Relaxed structures: Lu

In pure Lu, every Lu atom was replaced by Mg, Sc or Y. Each began in the structure of Lu, and the atoms and the lattice relaxed within its symmetry.

Lu (P63/mmc), relaxed in revPBE (GPAW):
{"group": "P6_3/mmc", "cell": {"a": 3.542, "c": 5.538}, "sites": [["Lu", "2c", "1/3", "2/3", 0.25]]}

Mg (P63/mmc), relaxed in revPBE (GPAW):
{"group": "P6_3/mmc", "cell": {"a": 3.224, "c": 5.203}, "sites": [["Mg", "2c", "1/3", "2/3", 0.25]]}

Mg (P63/mmc), relaxed in PBE (CP2K):
{"group": "P6_3/mmc", "cell": {"a": 3.196, "c": 5.347}, "sites": [["Mg", "2c", "1/3", "2/3", 0.25]]}
